MgRhZn (Amm2)

The starting structure is a calculated one from the Open Quantum Materials Database.

How was it computed?
Structure relaxed by r2SCAN in our DFT code. Relaxed separately: the hybrid HSE06 (our DFT code), PBEsol (our DFT code) and the machine-learned potential PET-OMAD-S.

Computing times, on virtual CPUs of a shared AMD EPYC server
Method | k-points | One run
r2SCAN (our DFT code) | 12×9×12 | 2 min on 1 CPU
PBEsol (our DFT code) | 12×9×12 | 73 s on 1 CPU
v2-sregTM (VASP) | 12×9×12 | not given
r2SCAN+rVV10 (VASP) | 12×9×12 | not given
HSE06 (our DFT code) | 10×7×10 | 43 s on 8 CPUs
PET-OMAD-S | n/a | under 1 s on 1 CPU
One run is the wall time to compute the 6-atom cell from scratch, at fixed geometry with those k-points, plus any analysis of its bands, orbitals and charges, which differs between methods.

HSE06 tends to make a metal's bands too wide and its moments too large, so a GGA is often nearer to measurement. The density of states is a broadened average over interpolated bands, and can be 20% or more from the value at the Fermi level itself. The k-mesh alone can make changes of about 3% in the density of states, so its trend here is hardly resolved.

What does the calculation predict?
Property | r2SCAN | HSE06 | PBEsol | PET-OMAD-S
Formation energy (eV/atom) | −0.446 | −0.541 | −0.394 | −0.403
Volume per atom (Å³) | 14.58 | 14.72 | 14.43 | 14.42
Bulk modulus (GPa) | n/a | 116 | 122 | 117
Density of states at E_F (states/eV per atom) | 0.24 | 0.21 | 0.26 | n/a
Shear modulus (GPa) | n/a | 59 | 58 | 53
Debye temperature from elasticity (K) | n/a | 387 | 382 | 365
Highest phonon at Γ (cm⁻¹) | 332 | 329 | 332 | 327

It has no band gap in r2SCAN. It has none in HSE06 either. Local-orbital optB88-vdW in the program CP2K has no result, as it failed a test of convergence.

What is known of its stability?
At 0 K, r2SCAN finds no imaginary vibration at the zone centre.

Where are the atoms?
The crystal is orthorhombic (Amm2). Its primitive cell in fractional coordinates:
a, b, c = 3.095, 4.268, 6.802 Å; α, β, γ = 90°, 103.15°, 90°
Mg 0.9992 0 0.9983
Mg 0.8013 0.5 0.6027
Zn 0.3281 0 0.6561
Zn 0.1271 0.5 0.2542
Rh 0.6675 0 0.335
Rh 0.4659 0.5 0.9318